TiRuW2N4 (Pmm2)

This crystal was modelled from TiNbW2N4 (Pmm2; itself made from WN by substitution) by replacing Nb by Ru.

The geometry is from r2SCAN (our DFT code, 500 eV cutoff) under symmetry constraints. Single-point runs followed with the hybrid HSE06 (our DFT code). Values from PBEsol (our DFT code) and the machine-learned potential MACE-MPA-0 follow a separate relaxation.

Computing times, on virtual CPUs of a shared AMD EPYC server
Method | k-points | One run
r2SCAN (our DFT code) | 14×14×4 | 2.1 min on 1 CPU
PBEsol (our DFT code) | 14×14×4 | 84 s on 1 CPU
rSCAN (VASP) | 14×14×4 | not given
HSE06 (our DFT code) | 11×11×3 | 48 s on 4 CPUs
MACE-MPA-0 | n/a | under 1 s on 1 CPU
One run is the wall time to compute the 8-atom cell from scratch, at fixed geometry with those k-points, plus any analysis of its bands, orbitals and charges, which differs between methods.

A machine-learned potential finds that this structure, once disturbed, distorts and gains at least 22 meV per atom. HSE06 tends to make a metal's bands too wide and its moments too large, so a GGA is often nearer to measurement. The density of states is a broadened average over interpolated bands, and can be 20% or more from the value at the Fermi level itself.

The crystal is orthorhombic, Pmm2 (No. 25), with a = 2.777 Å, b = 2.858 Å, c = 10.414 Å. Its sites are N 1b (0, 1/2, 0.1005), 1a (0, 0, 0.3389), 1b (0, 1/2, 0.5703), 1a (0, 0, 0.8043); Ti 1d (1/2, 1/2, 0.2546); Ru 1c (1/2, 0, 0.0396); W 1c (1/2, 0, 0.4921), 1d (1/2, 1/2, 0.7329).

Property | Method and value
Formation energy (eV/atom) | r2SCAN gives −0.480, PBEsol gives −0.537, MACE-MPA-0 gives −0.407
Volume per atom (Å³) | r2SCAN gives 10.33, PBEsol gives 10.05, MACE-MPA-0 gives 10.42
Density of states at E_F (states/eV per atom) | r2SCAN gives 0.42, HSE06 gives 0.32, PBEsol gives 0.48
Highest phonon at Γ (cm⁻¹) | PBEsol gives 629, MACE-MPA-0 gives 552

It has no band gap in r2SCAN, and the states at the Fermi level are mainly W d and Ru d. It has none in HSE06 either.

At 0 K, PBEsol finds it unstable against strain.